Relaxed structures: HfZr3Ti2N6

One point defect at a time was put into HfZr3Ti2N6: N vacancy (next to 2 Hf, 2 Ti and 2 Zr); Ti-on-Zr antisite (site 1 of 3); N interstitial. The perfect cell has 36 atoms. Its lattice was held, and the atoms relaxed.

A neutral N vacancy (next to 2 Hf, 2 Ti and 2 Zr) in HfZr3Ti2N6 (Cm), 36-atom cell, relaxed in PBEsol:
35
Lattice="5.1971 -4.7155 -0.0001 -5.1971 -4.7155 0.0001 3.7799 0 -8.0426" pbc="T T T"
Ti 3.786 -6.3 -8.006
Ti 3.786 -3.131 -8.006
Ti -1.405 -4.716 -7.943
N 5.117 -7.864 -7.34
N 5.115 -4.716 -7.348
N 5.117 -1.567 -7.34
Zr 1.411 -7.849 -6.7
Zr 1.447 -4.716 -6.723
Zr 1.411 -1.582 -6.7
N 2.905 -6.279 -6.039
N -2.274 -4.716 -6.033
N 2.905 -3.152 -6.039
Ti 4.188 -7.763 -5.452
Ti 4.188 -1.668 -5.452
Ti 4.248 -4.716 -5.394
N 5.627 -6.275 -4.716
N 5.627 -3.156 -4.716
Hf 7.114 -4.716 -4.082
Hf 1.924 -6.323 -4.032
Hf 1.924 -3.108 -4.032
N 3.303 -7.864 -3.423
N 3.293 -4.716 -3.411
N 3.303 -1.567 -3.423
Zr 4.72 -6.291 -2.688
Zr 4.72 -3.14 -2.688
Zr -0.489 -4.716 -2.647
N 0.936 -6.286 -1.98
N -4.256 -4.716 -1.992
N 0.936 -3.145 -1.98
Zr 2.347 -7.855 -1.303
Zr 2.361 -4.716 -1.312
Zr 2.347 -1.576 -1.303
N -1.339 -7.863 -0.626
N -1.335 -4.716 -0.622
N -1.339 -1.568 -0.626

A neutral Ti-on-Zr antisite (site 1 of 3) in HfZr3Ti2N6 (Cm), 36-atom cell, relaxed in PBEsol:
36
Lattice="5.1971 -4.7155 -0.0001 -5.1971 -4.7155 0.0001 3.7799 0 -8.0426" pbc="T T T"
Ti 3.779 -6.268 -8.013
Ti -1.403 -4.716 -7.982
Ti 3.779 -3.163 -8.013
N 5.113 -7.856 -7.351
N 5.113 -1.575 -7.351
N 5.114 -4.716 -7.347
Zr 1.417 -7.853 -6.708
Zr 1.419 -4.716 -6.713
Zr 1.417 -1.578 -6.708
N 2.91 -6.289 -6.028
N -2.29 -4.716 -6.032
N 2.91 -3.142 -6.028
Ti -0.937 -6.266 -5.398
Ti 4.246 -4.716 -5.421
Ti -0.937 -3.166 -5.398
N 5.636 -6.284 -4.71
N 0.422 -4.716 -4.669
N 5.636 -3.147 -4.71
Hf 1.88 -6.278 -4.047
Hf -3.27 -4.716 -4.048
Hf 1.88 -3.153 -4.047
N -1.88 -6.258 -3.402
N 3.287 -4.716 -3.411
N -1.88 -3.173 -3.402
Zr -0.481 -7.838 -2.679
Ti -0.48 -4.716 -2.669
Zr -0.481 -1.593 -2.679
N 0.905 -6.254 -2.004
N 6.134 -4.716 -1.997
N 0.905 -3.177 -2.004
Zr -2.83 -6.279 -1.31
Zr 2.328 -4.716 -1.308
Zr -2.83 -3.152 -1.31
N -1.326 -4.716 -0.677
N -1.341 -7.863 -0.63
N -1.341 -1.568 -0.63

A neutral N interstitial in HfZr3Ti2N6 (Cm), 36-atom cell, relaxed in PBEsol:
37
Lattice="5.1971 -4.7155 -0.0001 -5.1971 -4.7155 0.0001 3.7799 0 -8.0426" pbc="T T T"
Ti 3.772 -9.405 -8.022
Ti 3.772 -6.313 -8.022
Ti 3.745 -3.144 -7.977
N 5.103 -7.859 -7.365
N 5.091 -4.745 -7.37
N 5.091 -1.542 -7.37
Zr 1.414 -4.699 -6.711
Zr 1.414 -1.588 -6.711
Zr 6.573 -3.144 -6.621
N 2.844 -9.377 -6.057
N 2.844 -6.342 -6.057
N 2.96 -3.144 -6.023
Ti 4.153 -4.888 -5.558
Ti 4.153 -1.399 -5.558
Ti 4.223 -7.859 -5.393
N 0.346 -7.176 -4.717
N 0.441 -4.648 -4.721
N 5.543 -3.827 -4.717
N 0.441 -1.64 -4.721
Hf 1.943 -3.144 -4.082
Hf 2.018 -6.216 -3.989
Hf -3.179 -4.786 -3.989
N 3.309 -7.859 -3.416
N 3.319 -4.675 -3.351
N 3.319 -1.612 -3.351
Zr -0.423 -7.859 -2.699
Zr -0.453 -4.706 -2.67
Zr -0.453 -1.581 -2.67
N 0.975 -6.277 -1.964
N -4.222 -4.726 -1.964
N 0.981 -3.144 -1.99
Zr -2.841 -6.289 -1.263
Zr 2.356 -4.714 -1.264
Zr -2.804 -3.144 -1.316
N -1.356 -7.859 -0.622
N -1.334 -4.734 -0.628
N -1.334 -1.553 -0.628
